Relaxed structures from a DFT study of interstitial Cu in ZrO2 (P42/nmc)

They can include metastable forms and reference structures, such as a clean host or a free molecule. Learned potentials proposed many of the starting structures, and made any amorphous part.

A periodic cell (CuO40Zr20, charge +1), relaxed in r2SCAN:
61
Lattice="3.6008 7.2017 -5.2272 3.6008 7.2017 5.2272 7.2017 -3.6008 -5.2272" pbc="T T T"
O 9.875 2.698 -8.087
O 8.103 4.517 -7.599
Zr 6.315 4.507 -6.538
Zr 9.909 4.489 -6.54
O 6.307 6.308 -5.568
O 6.288 2.7 -5.48
O 9.921 2.699 -5.48
O 9.898 6.288 -5.463
O 13.523 9.884 -5.483
O 8.104 0.927 -4.99
O 4.493 4.474 -5.011
O 8.103 4.473 -4.989
O 11.683 8.117 -4.989
O 8.133 8.102 -4.899
Zr 8.005 -0.813 -3.919
Zr 4.533 2.691 -3.927
Zr 8.103 2.7 -3.921
Zr 4.414 6.205 -3.931
Zr 8.206 6.213 -3.917
Zr 11.717 6.331 -3.925
Cu 6.308 8.097 -3.924
Zr 11.704 9.903 -3.929
Zr 8.19 10 -3.934
O 6.306 6.27 -2.954
O 2.71 2.679 -2.918
O 6.316 2.72 -2.862
O 9.891 2.677 -2.862
O 6.301 9.921 -2.948
O 9.93 9.901 -2.861
O 6.277 -0.896 -2.84
O 9.935 6.29 -2.84
O 8.085 0.882 -2.368
O 4.49 4.511 -2.388
O 8.125 4.515 -2.368
O 11.704 8.085 -2.371
O 8.116 11.692 -2.388
O 4.528 0.917 -2.349
O 4.509 8.093 -2.287
O 8.099 8.098 -2.283
Zr 2.703 0.901 -1.424
Zr 6.302 0.897 -1.284
Zr 2.691 4.494 -1.311
Zr 6.301 4.503 -1.34
Zr 9.908 4.508 -1.287
Zr 9.9 8.114 -1.314
Zr 6.307 11.705 -1.338
Zr 6.305 8.105 -1.201
O 2.705 2.694 -0.338
O 6.289 2.721 -0.255
O 6.321 6.279 -0.277
O 6.284 9.927 -0.274
O 9.912 6.314 -0.235
O 4.511 4.528 0.216
O 8.122 4.488 0.238
O 0.877 0.9 0.323
O 4.522 8.11 0.291
O 8.081 8.096 0.296
Zr 4.473 6.313 1.298
Zr 8.093 6.272 1.304
O 6.295 6.319 2.308
O 4.48 8.082 2.876

A periodic cell (CuO40Zr20, charge +3), relaxed in r2SCAN:
61
Lattice="3.6008 7.2017 -5.2272 3.6008 7.2017 5.2272 7.2017 -3.6008 -5.2272" pbc="T T T"
O 9.788 2.644 -7.957
O 8.085 4.53 -7.581
Zr 6.297 4.537 -6.518
Zr 9.896 4.529 -6.494
O 6.227 6.542 -5.576
O 6.28 2.717 -5.471
O 9.869 2.741 -5.377
O 9.872 6.36 -5.404
O 13.539 9.943 -5.331
O 8.08 0.964 -5.007
O 4.527 4.515 -4.994
O 8.01 4.544 -4.981
O 11.714 8.168 -5.036
O 8.025 8.101 -4.824
Cu 6.243 7.988 -4.412
Zr 4.634 2.671 -3.981
Zr 11.688 6.364 -3.99
Zr 7.965 -0.764 -3.945
Zr 8.138 2.763 -3.931
Zr 11.683 9.916 -3.882
Zr 8.241 10.021 -3.916
Zr 8.246 6.221 -3.782
Zr 4.338 6.167 -3.741
O 6.285 9.421 -3.205
O 6.296 6.213 -2.93
O 6.3 -0.94 -2.797
O 6.383 2.69 -2.83
O 9.87 2.68 -2.76
O 9.981 6.224 -2.788
O 9.924 9.913 -2.791
O 8.198 0.751 -2.407
O 4.624 0.908 -2.423
O 4.45 4.442 -2.361
O 11.686 8.029 -2.404
O 8.052 11.602 -2.388
O 8.131 4.518 -2.349
O 8.148 7.947 -2.287
O 4.455 7.876 -2.204
Zr 2.749 0.997 -1.733
Zr 6.418 0.884 -1.357
Zr 6.274 4.496 -1.31
Zr 9.897 4.491 -1.286
Zr 2.64 4.55 -1.259
Zr 6.304 8.048 -1.279
Zr 9.904 8.094 -1.296
Zr 6.346 11.822 -1.218
O 2.559 2.658 -0.501
O 6.271 9.924 -0.505
O 6.2 2.662 -0.216
O 6.274 6.255 -0.247
O 9.931 6.275 -0.181
O 4.425 4.512 0.231
O 8.059 4.461 0.233
O 4.486 8.125 0.303
O 8.09 8.071 0.26
O 0.831 0.875 0.512
Zr 8.097 6.248 1.288
Zr 4.445 6.339 1.303
O 6.332 9.792 2.093
O 6.288 6.281 2.32
O 4.455 8.019 2.867

A periodic cell (CuO40Zr20, charge +3, atomic moments summing to 1.9 μB), relaxed in r2SCAN:
61
Lattice="3.6008 7.2017 -5.2272 3.6008 7.2017 5.2272 7.2017 -3.6008 -5.2272" pbc="T T T"
O 9.806 2.604 -7.956
O 8.093 4.531 -7.581
Zr 6.301 4.533 -6.51
Zr 9.881 4.497 -6.5
O 6.221 6.493 -5.665
O 6.301 2.702 -5.423
O 9.886 2.7 -5.406
O 9.907 6.298 -5.396
O 13.511 9.902 -5.364
O 8.136 0.917 -4.973
O 4.533 4.507 -4.979
O 8.024 4.529 -4.97
O 11.695 8.13 -4.988
O 8.123 8.093 -4.892
Cu 6.241 8.068 -4.421
Zr 4.615 2.669 -3.972
Zr 11.727 6.323 -3.972
Zr 7.937 -0.807 -3.89
Zr 8.107 2.733 -3.93
Zr 11.695 9.893 -3.875
Zr 4.311 6.198 -3.811
Zr 8.295 6.244 -3.838
Zr 8.267 9.946 -3.827
O 6.305 6.577 -3.134
O 6.282 9.55 -3.122
O 2.756 2.696 -3.004
O 6.252 -0.915 -2.784
O 6.367 2.682 -2.786
O 9.838 2.699 -2.776
O 9.984 6.244 -2.778
O 9.966 9.934 -2.744
O 4.608 0.904 -2.462
O 8.147 0.755 -2.357
O 11.701 8.017 -2.357
O 8.056 11.617 -2.363
O 4.538 4.551 -2.348
O 8.064 4.609 -2.35
O 4.42 7.991 -2.253
O 8.187 8.079 -2.321
Zr 2.733 0.889 -1.783
Zr 6.361 0.858 -1.3
Zr 2.682 4.47 -1.271
Zr 9.887 4.509 -1.283
Zr 6.292 8.073 -1.296
Zr 9.925 8.1 -1.283
Zr 6.294 4.388 -1.243
Zr 6.315 11.78 -1.232
O 2.549 2.479 -0.424
O 6.281 6.226 -0.383
O 6.27 9.926 -0.396
O 9.886 6.307 -0.181
O 6.264 2.655 -0.146
O 8.097 4.446 0.24
O 8.041 8.087 0.243
O 4.397 4.428 0.254
O 4.544 8.088 0.285
O 0.727 0.88 0.447
Zr 4.397 6.295 1.271
Zr 8.107 6.255 1.252
O 6.274 6.267 2.22
O 4.439 8.035 2.817

A periodic cell (CuO40Zr20, charge -1), relaxed in r2SCAN:
61
Lattice="3.6008 7.2017 -5.2272 3.6008 7.2017 5.2272 7.2017 -3.6008 -5.2272" pbc="T T T"
O 9.747 2.685 -8.029
O 8.088 4.558 -7.589
Zr 6.31 4.49 -6.547
Zr 9.871 4.461 -6.515
O 6.367 6.333 -5.596
O 6.291 2.694 -5.51
O 9.998 6.207 -5.474
O 9.931 2.686 -5.445
O 13.439 9.863 -5.443
O 8.122 0.915 -4.954
O 4.462 4.458 -4.982
O 8.11 4.477 -4.979
O 8.443 8.041 -5.026
O 11.7 8.045 -4.949
Cu 6.113 7.808 -4.06
Zr 4.495 2.641 -3.958
Zr 7.953 9.729 -3.95
Zr 11.564 9.879 -3.982
Zr 8.143 -0.92 -3.934
Zr 8.108 2.706 -3.865
Zr 4.232 6.128 -3.87
Zr 11.684 6.233 -3.918
Zr 8.142 6.254 -3.915
O 6.222 6.089 -2.985
O 2.704 2.646 -2.937
O 6.262 2.818 -2.933
O 9.918 2.778 -2.859
O 9.901 6.264 -2.851
O 9.837 9.927 -2.896
O 6.345 -0.889 -2.843
O 6.284 10.259 -2.85
O 4.574 0.944 -2.41
O 11.662 8.049 -2.356
O 8.09 1.068 -2.335
O 4.378 4.508 -2.347
O 8.098 4.5 -2.337
O 4.469 8.043 -2.293
O 8.121 8.094 -2.308
O 8.142 11.902 -2.289
Zr 2.759 0.903 -1.464
Zr 6.237 4.469 -1.361
Zr 6.342 0.825 -1.3
Zr 2.61 4.524 -1.276
Zr 9.896 4.474 -1.283
Zr 6.284 8.063 -1.29
Zr 9.899 8.09 -1.297
Zr 6.306 11.69 -1.303
O 2.698 2.705 -0.359
O 6.437 2.699 -0.34
O 6.306 6.261 -0.336
O 6.304 9.864 -0.294
O 9.915 6.317 -0.249
O 8.103 8.069 0.244
O 0.672 0.821 0.345
O 4.518 4.43 0.272
O 8.141 4.504 0.268
O 4.556 8.043 0.302
Zr 4.511 6.207 1.299
Zr 8.169 6.271 1.294
O 6.35 6.401 2.255
O 4.507 8.134 2.927

A periodic cell (CuO40Zr20, atomic moments summing to 0.8 μB), relaxed in r2SCAN:
61
Lattice="3.6008 7.2017 -5.2272 3.6008 7.2017 5.2272 7.2017 -3.6008 -5.2272" pbc="T T T"
O 9.806 2.702 -8.062
O 8.073 4.532 -7.595
Zr 6.297 4.481 -6.535
Zr 9.87 4.455 -6.546
O 6.352 6.324 -5.595
O 6.279 2.679 -5.495
O 9.927 2.68 -5.467
O 9.927 6.221 -5.457
O 13.474 9.863 -5.459
O 8.117 0.903 -4.972
O 8.1 4.444 -4.984
O 4.495 4.471 -5.01
O 8.268 8.047 -4.968
O 11.668 8.061 -4.967
Zr 4.511 2.661 -3.958
Cu 6.226 7.939 -4.032
Zr 11.624 9.871 -3.955
Zr 8.069 -0.88 -3.905
Zr 8.096 2.666 -3.886
Zr 4.315 6.169 -3.902
Zr 8.189 6.181 -3.921
Zr 11.704 6.265 -3.916
Zr 8.059 9.867 -3.918
O 6.271 6.203 -2.982
O 2.709 2.664 -2.914
O 9.901 2.705 -2.857
O 6.28 2.804 -2.906
O 9.887 9.883 -2.869
O 6.274 10.18 -2.863
O 6.294 -0.915 -2.832
O 9.912 6.294 -2.843
O 4.556 0.937 -2.397
O 4.43 4.522 -2.375
O 8.116 4.513 -2.351
O 11.691 8.058 -2.359
O 8.142 11.774 -2.366
O 8.047 0.982 -2.347
O 4.486 8.079 -2.295
O 8.089 8.12 -2.312
Zr 2.732 0.885 -1.484
Zr 6.263 4.461 -1.356
Zr 6.297 0.837 -1.259
Zr 2.659 4.48 -1.281
Zr 9.9 4.478 -1.267
Zr 9.892 8.092 -1.32
Zr 6.299 11.681 -1.334
Zr 6.287 8.073 -1.243
O 2.701 2.66 -0.329
O 6.341 2.696 -0.284
O 6.319 6.252 -0.317
O 6.299 9.894 -0.264
O 9.898 6.306 -0.24
O 4.494 4.47 0.226
O 0.767 0.85 0.326
O 8.129 4.478 0.255
O 4.55 8.065 0.295
O 8.082 8.074 0.258
Zr 4.479 6.241 1.287
Zr 8.127 6.259 1.284
O 6.315 6.38 2.266
O 4.48 8.116 2.892

A periodic cell (CuO40Zr20, charge +2, atomic moments summing to 0.9 μB), relaxed in r2SCAN:
61
Lattice="3.6008 7.2017 -5.2272 3.6008 7.2017 5.2272 7.2017 -3.6008 -5.2272" pbc="T T T"
O 9.8 2.649 -7.996
O 8.075 4.517 -7.576
Zr 9.89 4.508 -6.516
Zr 6.291 4.561 -6.506
O 6.229 6.454 -5.565
O 6.269 2.722 -5.481
O 9.881 2.722 -5.408
O 9.898 6.311 -5.43
O 13.505 9.899 -5.387
O 8.079 0.96 -4.992
O 4.498 4.5 -4.989
O 8.04 4.523 -4.975
O 11.677 8.141 -5.004
O 8.106 8.099 -4.898
Cu 6.248 7.989 -4.299
Zr 4.603 2.681 -3.971
Zr 11.71 6.339 -3.971
Zr 7.982 -0.783 -3.945
Zr 8.129 2.75 -3.917
Zr 11.678 9.915 -3.903
Zr 8.218 9.984 -3.922
Zr 4.347 6.19 -3.801
Zr 8.248 6.231 -3.824
O 2.734 2.598 -3.056
O 6.287 9.563 -3.111
O 6.304 6.224 -2.953
O 6.292 -0.952 -2.817
O 6.355 2.699 -2.847
O 9.88 2.667 -2.796
O 9.977 6.231 -2.806
O 9.92 9.884 -2.825
O 8.149 0.784 -2.38
O 4.605 0.892 -2.424
O 4.462 4.469 -2.36
O 11.696 8.029 -2.383
O 8.069 11.616 -2.373
O 8.134 4.511 -2.346
O 8.138 7.983 -2.31
O 4.467 7.905 -2.231
Zr 2.752 0.957 -1.639
Zr 6.367 0.886 -1.306
Zr 2.657 4.532 -1.271
Zr 6.293 4.503 -1.334
Zr 9.92 4.505 -1.259
Zr 6.303 8.069 -1.273
Zr 9.907 8.117 -1.308
Zr 6.322 11.786 -1.254
O 2.568 2.661 -0.45
O 6.249 9.924 -0.417
O 6.291 6.255 -0.272
O 6.252 2.702 -0.237
O 9.905 6.317 -0.209
O 4.433 4.501 0.242
O 8.105 4.478 0.245
O 4.506 8.104 0.299
O 8.068 8.088 0.253
O 0.751 0.885 0.449
Zr 4.452 6.321 1.3
Zr 8.107 6.266 1.288
O 6.293 6.287 2.308
O 4.469 8.023 2.876

A periodic cell (CuO96Zr48, charge +1), relaxed in r2SCAN:
145
Lattice="0 -7.2017 10.4544 7.2017 -10.8025 0 7.2017 10.8025 0" pbc="T T T"
O 8.099 -6.27 0.248
O 4.506 -2.734 0.245
O 4.506 4.536 0.248
O 8.098 8.068 0.244
O 4.503 -6.313 0.26
O 8.102 -2.691 0.278
O 11.704 -2.69 0.277
O 0.876 0.901 0.333
O 4.528 0.9 0.334
O 8.092 0.9 0.261
O 11.713 0.899 0.261
O 8.101 4.489 0.259
Zr 8.009 -8.008 1.309
Zr 4.505 -4.53 1.303
Zr 8.103 -4.474 1.311
Zr 11.703 -4.473 1.312
Zr 0.808 -0.997 1.305
Zr 4.598 -0.996 1.308
Zr 8.125 -0.894 1.31
Zr 11.682 -0.894 1.31
Cu 2.702 0.896 1.309
Zr 8.121 2.695 1.304
Zr 11.683 2.695 1.303
Zr 4.592 2.797 1.305
Zr 8.099 6.272 1.303
O 9.903 -8.08 2.283
O 2.701 -4.482 2.332
O 6.303 -4.504 2.347
O 2.701 -0.932 2.278
O 9.902 2.703 2.342
O 6.302 6.299 2.347
O 6.267 -8.092 2.369
O 9.903 -4.522 2.351
O 6.338 -0.912 2.372
O 9.903 -0.905 2.358
O 13.47 -0.911 2.37
O 6.334 2.709 2.368
O 4.494 -6.288 2.874
O 8.091 -6.32 2.879
O 0.886 -2.688 2.869
O 4.517 -2.688 2.87
O 8.112 -2.717 2.886
O 11.694 -2.717 2.887
O 8.107 0.9 2.876
O 11.698 0.9 2.876
O 4.513 4.484 2.878
O 8.109 4.514 2.874
O 8.105 -9.904 2.958
O 4.498 0.894 2.958
Zr 6.296 -9.906 3.935
Zr 2.701 -6.301 3.919
Zr 6.286 -6.301 3.933
Zr 9.903 -6.287 3.919
Zr 2.701 -2.713 3.904
Zr 6.316 -2.701 3.934
Zr 9.903 -2.703 3.932
Zr 13.492 -2.701 3.933
Zr 6.308 0.897 3.934
Zr 9.903 0.897 3.923
Zr 6.317 4.501 3.933
Zr 2.701 0.902 4.042
O 2.701 -4.498 4.932
O 9.903 2.699 4.938
O 6.307 -11.703 4.973
O 6.306 -8.105 4.974
O 9.903 -8.078 4.973
O 6.301 -4.502 4.964
O 9.903 -4.504 4.961
O 13.505 -4.502 4.964
O 2.701 -0.924 4.967
O 6.296 -0.9 4.973
O 9.903 -0.903 4.963
O 6.298 2.698 4.973
O 4.502 -9.906 5.49
O 8.122 -9.901 5.543
O 4.505 -6.303 5.485
O 8.098 -6.296 5.496
O 11.707 -6.296 5.495
O 0.895 -2.703 5.481
O 4.506 -2.704 5.481
O 8.099 -2.702 5.495
O 11.706 -2.702 5.495
O 4.481 0.902 5.543
O 8.102 0.896 5.489
O 8.098 4.499 5.485
Zr 8.101 -11.718 6.546
Zr 4.516 -8.11 6.52
Zr 0.885 -4.497 6.517
Zr 4.517 -4.497 6.518
Zr 8.104 -4.501 6.537
Zr 11.701 -4.501 6.537
Zr 4.503 -0.915 6.545
Zr 8.107 -0.9 6.532
Zr 11.699 -0.901 6.532
Zr 8.089 2.693 6.519
Zr 8.1 -8.087 6.553
Zr 11.705 -8.087 6.553
O 2.701 -8.08 7.525
O 2.701 -4.521 7.521
O 6.299 -11.706 7.58
O 9.903 -11.704 7.577
O 6.304 -8.102 7.586
O 9.902 -8.094 7.586
O 6.308 -4.499 7.578
O 9.903 -4.51 7.573
O 13.498 -4.499 7.578
O 6.305 -0.903 7.58
O 9.903 -0.902 7.568
O 6.3 2.701 7.586
O 8.102 -13.51 8.094
O 4.501 -9.897 8.092
O 8.103 -9.906 8.13
O 0.878 -6.3 8.098
O 4.525 -6.3 8.098
O 8.098 -6.302 8.115
O 11.707 -6.303 8.115
O 4.502 -2.707 8.094
O 8.106 -2.7 8.104
O 11.7 -2.7 8.105
O 4.501 0.897 8.13
O 8.104 0.905 8.092
Zr 2.701 -6.302 9.028
Zr 6.298 -13.493 9.133
Zr 2.702 -9.91 9.131
Zr 6.299 -9.914 9.137
Zr 9.903 -6.303 9.143
Zr 2.701 -2.692 9.135
Zr 6.306 -2.689 9.132
Zr 9.903 -2.702 9.142
Zr 6.305 0.889 9.136
Zr 9.903 -9.902 9.153
Zr 6.309 -6.303 9.156
Zr 13.496 -6.303 9.155
O 2.7 -8.099 10.109
O 2.705 -4.504 10.11
O 6.317 -15.294 10.195
O 6.303 -11.705 10.184
O 9.902 -11.696 10.192
O 6.288 -8.112 10.2
O 9.902 -8.095 10.201
O 13.519 -8.112 10.2
O 6.286 -4.491 10.195
O 9.904 -4.507 10.188
O 6.303 -0.901 10.184
O 9.903 -0.91 10.178

A periodic cell (CuO96Zr48, charge +3, atomic moments summing to 1.9 μB), relaxed in r2SCAN:
145
Lattice="0 -7.2017 10.4544 7.2017 -10.8025 0 7.2017 10.8025 0" pbc="T T T"
O 4.494 -6.305 0.263
O 8.111 -6.273 0.258
O 4.439 -2.681 0.267
O 8.105 -2.695 0.289
O 11.69 -2.716 0.292
O 8.107 0.894 0.254
O 11.71 0.893 0.256
O 4.42 4.458 0.278
O 8.107 4.486 0.264
O 8.113 8.071 0.264
O 4.527 0.895 0.374
O 7.93 -9.918 0.469
Cu 2.643 0.879 0.836
Zr 7.93 -7.983 1.336
Zr 4.501 -4.524 1.305
Zr 8.106 -4.464 1.328
Zr 11.692 -4.502 1.319
Zr 8.161 -0.894 1.31
Zr 11.657 -0.907 1.3
Zr 8.159 2.692 1.306
Zr 11.672 2.697 1.306
Zr 8.107 6.258 1.321
Zr 0.706 -1.025 1.371
Zr 4.694 -0.985 1.373
Zr 4.687 2.765 1.383
O 2.705 -0.631 2.112
O 2.687 2.373 2.119
O 6.227 -8.078 2.407
O 9.897 -4.583 2.381
O 6.305 -4.507 2.373
O 2.709 -4.446 2.355
O 13.394 -0.977 2.42
O 6.408 -0.95 2.417
O 9.909 -0.943 2.383
O 6.404 2.732 2.414
O 9.912 2.721 2.357
O 6.298 6.27 2.374
O 8.133 -6.426 2.888
O 4.496 -6.263 2.863
O 8.129 -2.764 2.903
O 11.681 -2.791 2.905
O 0.919 -2.617 2.887
O 4.487 -2.594 2.885
O 8.135 0.89 2.871
O 11.685 0.89 2.868
O 4.477 4.366 2.899
O 8.126 4.541 2.875
O 8.032 -9.984 3.007
O 4.591 0.887 2.959
Zr 2.714 -6.339 3.923
Zr 6.282 -6.315 3.936
Zr 9.909 -2.681 3.944
Zr 2.702 0.879 3.946
Zr 9.914 0.885 3.94
Zr 6.335 4.494 3.943
Zr 6.269 -9.928 3.961
Zr 9.907 -6.215 3.999
Zr 2.702 -2.799 3.973
Zr 6.327 -2.702 3.957
Zr 13.478 -2.703 3.958
Zr 6.349 0.879 3.967
O 9.904 -8.085 4.877
O 2.712 -0.946 4.894
O 9.917 2.677 4.932
O 6.328 -11.717 5.011
O 6.322 -8.115 4.999
O 2.709 -4.543 4.957
O 6.3 -4.514 4.984
O 9.904 -4.463 5.02
O 13.516 -4.514 4.992
O 6.286 -0.909 5.004
O 9.908 -0.91 5.002
O 6.293 2.69 5.005
O 4.518 -9.93 5.497
O 4.527 -6.321 5.455
O 8.128 -6.284 5.503
O 11.684 -6.285 5.508
O 0.912 -2.723 5.49
O 4.507 -2.721 5.489
O 8.077 -2.694 5.506
O 11.736 -2.699 5.506
O 4.46 0.889 5.539
O 8.096 0.88 5.498
O 8.089 4.479 5.47
O 8.163 -9.915 5.558
Zr 8.106 -11.718 6.541
Zr 4.58 -8.134 6.496
Zr 8.126 -8.108 6.528
Zr 11.7 -8.109 6.53
Zr 0.841 -4.503 6.51
Zr 4.587 -4.507 6.499
Zr 4.506 -0.912 6.542
Zr 8.031 2.674 6.514
Zr 8.127 -4.487 6.557
Zr 11.702 -4.495 6.563
Zr 8.106 -0.907 6.567
Zr 11.707 -0.914 6.565
O 2.711 -8.075 7.463
O 2.717 -4.546 7.473
O 9.906 -11.773 7.581
O 6.312 -11.707 7.61
O 6.35 -8.136 7.606
O 9.912 -8.103 7.569
O 6.344 -4.479 7.611
O 9.911 -4.503 7.613
O 13.481 -4.484 7.609
O 6.302 -0.913 7.608
O 9.907 -0.856 7.615
O 6.266 2.665 7.612
O 0.816 -6.319 8.043
O 4.617 -6.311 8.016
O 8.105 -13.556 8.111
O 4.503 -9.867 8.118
O 8.122 -9.938 8.139
O 8.119 -6.302 8.11
O 11.711 -6.302 8.116
O 4.502 -2.749 8.12
O 8.118 -2.682 8.117
O 11.696 -2.676 8.111
O 4.489 0.856 8.131
O 8.101 0.928 8.117
Zr 2.728 -6.311 8.691
Zr 6.301 -13.481 9.141
Zr 6.317 -9.909 9.139
Zr 6.375 -6.311 9.149
Zr 9.921 -6.302 9.148
Zr 6.309 -2.706 9.142
Zr 6.289 0.865 9.147
Zr 2.696 -9.904 9.159
Zr 9.909 -9.923 9.16
Zr 13.464 -6.312 9.172
Zr 2.701 -2.712 9.15
Zr 9.909 -2.694 9.163
O 2.604 -7.916 10.046
O 2.566 -4.709 10.055
O 6.313 -15.291 10.223
O 6.279 -11.688 10.213
O 9.902 -11.718 10.197
O 6.281 -8.099 10.238
O 9.909 -8.104 10.205
O 13.501 -8.129 10.233
O 6.276 -4.518 10.238
O 9.909 -4.511 10.211
O 6.272 -0.93 10.218
O 9.906 -0.897 10.2

A periodic cell (CuO96Zr48, charge -1), relaxed in r2SCAN:
145
Lattice="0 -7.2017 10.4544 7.2017 -10.8025 0 7.2017 10.8025 0" pbc="T T T"
O 4.503 -2.663 0.234
O 4.861 0.894 0.189
O 8.085 8.048 0.224
O 7.853 -9.963 0.347
O 4.491 -6.278 0.271
O 8.068 -6.295 0.263
O 11.656 -2.753 0.296
O 8.17 -2.73 0.281
O 8.157 0.888 0.27
O 11.714 0.877 0.29
O 4.503 4.428 0.26
O 8.181 4.517 0.274
Cu 2.476 0.674 1.215
Zr 8.077 -8.078 1.325
Zr 11.661 -4.595 1.307
Zr 4.463 -4.469 1.275
Zr 8.058 -4.522 1.324
Zr 0.666 -1.082 1.328
Zr 11.615 -0.95 1.286
Zr 4.518 -0.876 1.294
Zr 8.072 -0.921 1.282
Zr 4.327 2.564 1.319
Zr 8.031 2.692 1.305
Zr 11.675 2.703 1.301
Zr 8.066 6.261 1.311
O 9.86 -4.484 2.345
O 2.665 -4.447 2.317
O 6.248 -4.427 2.322
O 2.608 -1.075 2.259
O 6.305 -0.863 2.344
O 6.239 2.728 2.334
O 9.871 2.747 2.32
O 6.275 6.332 2.327
O 6.28 -8.07 2.359
O 9.832 -7.764 2.445
O 9.864 -0.865 2.352
O 13.385 -0.896 2.393
O 8.071 -9.882 2.942
O 4.467 -6.259 2.857
O 8.015 -6.174 2.903
O 0.802 -2.692 2.879
O 8.07 -2.669 2.886
O 11.645 -2.695 2.903
O 4.48 -2.65 2.869
O 8.082 0.963 2.873
O 11.67 0.969 2.89
O 8.066 4.534 2.875
O 4.491 4.638 2.936
O 4.507 0.92 2.955
Zr 6.257 -9.859 3.935
Zr 2.675 -6.281 3.906
Zr 6.243 -6.265 3.905
Zr 9.855 -6.244 3.942
Zr 2.658 -2.656 3.881
Zr 6.26 -2.662 3.906
Zr 9.853 -2.67 3.915
Zr 13.42 -2.696 3.947
Zr 6.312 0.948 3.931
Zr 9.879 0.934 3.902
Zr 6.267 4.517 3.9
Zr 2.676 0.973 3.95
O 2.684 -4.469 4.909
O 6.253 -4.465 4.94
O 2.674 -0.849 4.919
O 9.897 2.721 4.931
O 6.299 -11.676 4.961
O 6.273 -8.055 4.962
O 9.882 -8.064 5.006
O 13.498 -4.494 4.969
O 9.881 -4.424 4.988
O 6.276 -0.862 4.951
O 9.895 -0.874 4.956
O 6.298 2.744 4.976
O 4.505 -9.879 5.488
O 8.075 -9.858 5.525
O 4.465 -6.271 5.462
O 8.102 -6.261 5.499
O 11.661 -6.273 5.524
O 0.898 -2.671 5.484
O 4.465 -2.654 5.468
O 8.063 -2.663 5.497
O 11.73 -2.677 5.512
O 4.492 0.946 5.528
O 8.089 0.931 5.489
O 8.12 4.526 5.501
Zr 8.096 -11.67 6.52
Zr 4.525 -8.069 6.507
Zr 8.13 -8.057 6.549
Zr 0.891 -4.466 6.512
Zr 4.515 -4.465 6.483
Zr 8.125 -4.461 6.535
Zr 4.502 -0.863 6.513
Zr 8.111 -0.87 6.532
Zr 11.713 -0.873 6.533
Zr 8.088 2.73 6.53
Zr 11.696 -8.065 6.561
Zr 11.708 -4.478 6.555
O 9.903 -11.688 7.547
O 2.709 -8.065 7.521
O 2.706 -4.495 7.512
O 6.31 -4.483 7.539
O 6.306 -11.676 7.564
O 6.317 -8.063 7.562
O 9.912 -8.108 7.602
O 13.507 -4.481 7.577
O 9.909 -4.445 7.584
O 6.3 -0.852 7.554
O 9.911 -0.851 7.556
O 6.3 2.731 7.589
O 4.534 -6.27 8.046
O 8.103 -13.49 8.098
O 4.517 -9.863 8.084
O 8.111 -9.9 8.12
O 0.898 -6.284 8.129
O 8.16 -6.282 8.089
O 11.7 -6.281 8.13
O 4.513 -2.689 8.076
O 11.711 -2.665 8.112
O 8.108 -2.65 8.106
O 4.498 0.901 8.127
O 8.104 0.932 8.098
Zr 2.746 -6.269 9.026
Zr 2.722 -9.883 9.124
Zr 6.31 -9.915 9.131
Zr 6.341 -6.309 9.126
Zr 2.717 -2.681 9.111
Zr 6.298 -2.727 9.136
Zr 6.295 0.839 9.122
Zr 6.308 -13.507 9.151
Zr 9.901 -9.926 9.168
Zr 9.913 -6.301 9.171
Zr 13.502 -6.328 9.191
Zr 9.91 -2.696 9.162
O 2.725 -8.051 10.101
O 2.671 -4.471 10.098
O 6.501 -4.475 10.114
O 6.255 -15.29 10.176
O 6.297 -11.691 10.177
O 9.919 -11.743 10.175
O 6.429 -8.152 10.162
O 13.44 -8.186 10.2
O 9.928 -8.115 10.191
O 9.953 -4.501 10.175
O 6.285 -0.937 10.179
O 9.942 -0.868 10.155
